Relaxed structures: CrMn3O8

Sheets with different numbers of (0001) layers were taken from layered CrMn3O8, stacked as in the bulk. Each sheet stands free in vacuum, and its atoms and in-plane lattice relaxed.

CrMn3O8 (R-3m), spin-polarized, relaxed in PBE+D3(BJ) (VASP):
{"group": "R-3m", "cell": {"a": 5.76, "c": 13.631}, "sites": [["Cr", "3a", 0, 0, 0], ["Mn", "9e", 0, 0.5, 0], ["O", "6c", 0, 0, 0.263], ["O", "18h", 0.0019, 0.5009, 0.2635]]}

A sheet of CrMn3O8 (R-3m), 1 layer, spin-polarized, relaxed in PBE+D3(BJ) (VASP):
12
Lattice="5.7572 0 0 -2.8786 4.9858 0 0 0 14.9167" pbc="T T F"
O 0 1.671 6.502
O 2.879 1.662 6.497
O -1.432 4.151 6.502
O 1.432 4.151 6.502
Cr 0 0 7.458
Mn 2.879 0 7.458
Mn -1.439 2.493 7.458
Mn 1.439 2.493 7.458
O 1.447 0.835 8.414
O 4.31 0.835 8.414
O 0 3.324 8.42
O 2.879 3.315 8.414

A sheet of CrMn3O8 (R-3m), 2 layers, spin-polarized, relaxed in PBE+D3(BJ) (VASP):
24
Lattice="5.7588 0 0 -2.8794 4.9872 0 0 0 19.4603" pbc="T T F"
O 0 1.672 6.488
O 2.879 1.662 6.482
O -1.432 4.151 6.488
O 1.432 4.151 6.488
Cr 0 0 7.449
Mn -1.439 2.494 7.442
Mn 1.439 2.494 7.442
Mn 0 4.987 7.442
O 1.447 0.835 8.396
O 4.312 0.835 8.396
O 0 3.325 8.402
O 2.879 3.316 8.396
O 0 0 11.058
O 2.879 0.008 11.064
O 1.447 2.489 11.064
O 4.312 2.489 11.064
Mn 1.439 0.831 12.018
Mn 4.32 0.831 12.018
Cr 0 3.325 12.011
Mn 2.879 3.325 12.018
O 0 1.653 12.972
O 2.879 1.662 12.978
O -1.448 4.161 12.972
O 1.448 4.161 12.972
